Relaxed structures: Pd6Ge2S

Films of Pd6Ge2S with (10-10) faces were cut to different thicknesses. Each has the bulk's composition, and bare surfaces. Indices refer to the conventional cell of the ordered crystal (P-62m). The in-plane lattice was held at the bulk's, and all atoms relaxed.

The (10-10) surface of Pd6Ge2S (P-62m), 6.0 Å film, relaxed in r2SCAN:
9
Lattice="6.8755 0 0 0 3.2859 0 0 0 17.5698" pbc="T T F"
Pd 1.855 1.643 6.55
Ge 0.034 0 6.823
Pd 4.455 0 7.139
Pd 1.676 0 8.785
S 3.551 1.643 8.785
Pd 6.151 1.643 8.785
Pd 4.455 0 10.431
Ge 0.034 0 10.747
Pd 1.855 1.643 11.02

The (10-10) surface of Pd6Ge2S (P-62m), 6.0 Å film, relaxed in PBEsol:
9
Lattice="6.9105 0 0 0 3.1509 0 0 0 17.5698" pbc="T T F"
Pd 1.95 1.575 6.539
Ge 0.036 0 6.813
Pd 4.447 0 7.112
Pd 1.633 0 8.785
S 3.561 1.575 8.785
Pd 6.127 1.575 8.785
Pd 4.447 0 10.458
Ge 0.036 0 10.757
Pd 1.95 1.575 11.031

The (10-10) surface of Pd6Ge2S (P-62m), 12.0 Å film, relaxed in r2SCAN:
18
Lattice="6.8755 0 0 0 3.2859 0 0 0 23.5527" pbc="T T F"
Pd 2.025 1.643 6.719
Ge 0.16 0 6.889
Pd 4.599 0 7.037
S 3.556 1.643 8.573
Pd 6.092 1.643 8.849
Pd 1.554 0 8.995
Pd 4.206 0 10.346
Ge 6.758 0 10.811
Pd 1.992 1.643 11.297
Pd 5.429 1.643 12.256
Ge 3.321 0 12.741
Pd 0.768 0 13.207
Pd 4.991 0 14.557
Pd 2.654 1.643 14.704
S 0.118 1.643 14.98
Pd 1.161 0 16.516
Ge 3.597 0 16.664
Pd 5.462 1.643 16.833

The (10-10) surface of Pd6Ge2S (P-62m), 12.0 Å film, relaxed in PBEsol:
18
Lattice="6.9105 0 0 0 3.1509 0 0 0 23.5527" pbc="T T F"
Pd 2.097 1.575 6.682
Ge 0.157 0 6.855
Pd 4.621 0 6.98
S 3.571 1.575 8.539
Pd 6.098 1.575 8.832
Pd 1.561 0 8.959
Pd 4.209 0 10.324
Ge 6.795 0 10.801
Pd 1.988 1.575 11.272
Pd 5.444 1.575 12.281
Ge 3.34 0 12.751
Pd 0.754 0 13.229
Pd 5.016 0 14.594
Pd 2.643 1.575 14.721
S 0.116 1.575 15.013
Pd 1.165 0 16.572
Ge 3.612 0 16.697
Pd 5.552 1.575 16.871

The (10-10) surface of Pd6Ge2S (P-62m), 17.9 Å film, relaxed in r2SCAN:
27
Lattice="6.8755 0 0 0 3.2859 0 0 0 29.5356" pbc="T T F"
Pd 2.102 1.643 6.752
Ge 0.239 0 6.895
Pd 4.688 0 7.051
S 3.645 1.643 8.591
Pd 6.143 1.643 8.877
Pd 1.619 0 9.008
Pd 4.291 0 10.419
Ge 6.795 0 10.809
Pd 2.046 1.643 11.281
Pd 5.408 1.643 12.437
Ge 3.321 0 12.771
Pd 0.798 0 13.144
Pd 4.807 0 14.768
Pd 2.544 1.643 14.768
S 6.716 1.643 14.768
Pd 0.798 0 16.392
Ge 3.321 0 16.764
Pd 5.408 1.643 17.099
Pd 2.046 1.643 18.255
Ge 6.795 0 18.726
Pd 4.291 0 19.117
Pd 1.619 0 20.527
Pd 6.143 1.643 20.659
S 3.645 1.643 20.945
Pd 4.688 0 22.485
Ge 0.239 0 22.641
Pd 2.102 1.643 22.784

The (10-10) surface of Pd6Ge2S (P-62m), 17.9 Å film, relaxed in PBEsol:
27
Lattice="6.9105 0 0 0 3.1509 0 0 0 29.5356" pbc="T T F"
Pd 2.165 1.575 6.698
Ge 0.225 0 6.844
Pd 4.694 0 6.991
S 3.644 1.575 8.551
Pd 6.15 1.575 8.838
Pd 1.619 0 8.956
Pd 4.302 0 10.379
Ge 6.832 0 10.794
Pd 2.053 1.575 11.233
Pd 5.452 1.575 12.432
Ge 3.348 0 12.765
Pd 0.815 0 13.144
Pd 4.848 0 14.768
Pd 2.558 1.575 14.768
S 6.748 1.575 14.768
Pd 0.815 0 16.392
Ge 3.348 0 16.77
Pd 5.452 1.575 17.104
Pd 2.053 1.575 18.303
Ge 6.832 0 18.742
Pd 4.302 0 19.156
Pd 1.619 0 20.58
Pd 6.15 1.575 20.697
S 3.644 1.575 20.985
Pd 4.694 0 22.544
Ge 0.225 0 22.691
Pd 2.165 1.575 22.838
